Relaxed structures: SiGe5N8

One point defect at a time was put into SiGe5N8: Si-on-Ge antisite (site 1 of 5); Ge vacancy (site 3 of 5); Ge vacancy (site 5 of 5). The perfect cell has 28 atoms. Its lattice was held, and the atoms relaxed.

A neutral Si-on-Ge antisite (site 1 of 5) in SiGe5N8 (Cc), 28-atom cell, relaxed in PBEsol:
28
Lattice="0.0029 0.0051 -5.8992 4.0492 -7.0503 0.0041 -8.1304 -0.0184 0.0041" pbc="T T T"
N -4.139 -2.375 -5.097
Ge -2.692 -3.46 -4.755
Si -5.71 -3.04 -4.725
Ge -3.826 -0.587 -4.745
N -5.358 -4.773 -4.562
N -1.321 -2.259 -4.483
N -5.585 -0.052 -4.466
N -6.315 -2.403 -3.177
N -2.892 -4.312 -3.136
N -2.947 -0.306 -3.142
Ge -4.422 -5.317 -3.016
Ge -1.344 -1.192 -2.992
Si -6.387 -0.639 -3.029
N -8.034 -0.067 -3.006
N 0.008 -4.685 -2.179
Ge 0.237 -6.468 -1.786
Ge -1.665 -4.038 -1.804
Ge 1.431 -3.573 -1.784
N -1.529 -7.06 -1.609
N 2.723 -4.889 -1.519
N -1.272 -2.259 -1.522
N 1.11 -6.691 -0.158
N -2.307 -4.655 -0.194
Ge -2.408 -6.483 -0.063
N 1.272 -2.717 -0.127
N 3.956 -6.991 -0.033
Si 2.643 -5.839 -0.049
Ge -0.328 -1.774 -0.024

A neutral Ge vacancy (site 3 of 5) in SiGe5N8 (Cc), 28-atom cell, spin-polarized, relaxed in PBEsol:
27
Lattice="0.0029 0.0051 -5.8992 4.0492 -7.0503 0.0041 -8.1304 -0.0184 0.0041" pbc="T T T"
N -4.064 -2.416 -5.094
Ge -3.825 -0.612 -4.762
Ge -2.64 -3.508 -4.71
Ge -5.761 -3.037 -4.746
N 2.509 -4.837 -4.596
N -1.315 -2.237 -4.489
N -5.586 -0.086 -4.49
N -2.735 -4.541 -3.192
N -2.974 -0.297 -3.168
N -6.295 -2.358 -3.109
Ge -1.36 -1.147 -3.012
Si -6.376 -0.607 -3.014
N -8.017 -0.127 -2.929
N 0.042 -4.659 -2.177
Ge 0.225 -6.456 -1.818
Ge -1.659 -4.023 -1.8
Ge 1.496 -3.575 -1.781
N -1.518 -7.039 -1.603
N -1.385 -2.218 -1.526
N -5.298 -4.757 -1.344
N 1.105 -6.755 -0.21
N -2.23 -4.654 -0.172
N 1.221 -2.588 -0.226
Ge -2.406 -6.466 -0.068
Si 2.603 -5.859 -0.079
Ge -0.389 -1.745 -0.062
N 3.947 -6.972 -0.004

A neutral Ge vacancy (site 5 of 5) in SiGe5N8 (Cc), 28-atom cell, spin-polarized, relaxed in PBEsol:
27
Lattice="0.0029 0.0051 -5.8992 4.0492 -7.0503 0.0041 -8.1304 -0.0184 0.0041" pbc="T T T"
N 3.95 -7 -5.877
N -4.005 -2.33 -5.135
Ge -5.686 -3.023 -4.754
Ge -2.632 -3.494 -4.742
Ge -3.795 -0.544 -4.717
N -5.352 -4.845 -4.562
N -5.591 -0.103 -4.482
N -1.134 -2.448 -4.441
N -2.856 -0.107 -3.191
N -2.935 -4.328 -3.139
N -6.277 -2.393 -3.125
Ge -4.452 -5.391 -3.017
Si -6.375 -0.655 -3.019
N -7.99 -0.085 -2.873
N -0.036 -4.65 -2.2
Ge 0.226 -6.449 -1.794
Ge -1.721 -3.968 -1.82
Ge 1.428 -3.593 -1.817
N -5.566 -0.046 -1.598
N 2.718 -4.891 -1.516
N -1.539 -2.165 -1.463
N 1.08 -6.65 -0.158
N -2.335 -4.688 -0.215
N 1.238 -2.669 -0.226
Ge -2.404 -6.51 -0.064
Si 2.626 -5.856 -0.061
Ge -0.389 -1.776 -0.087
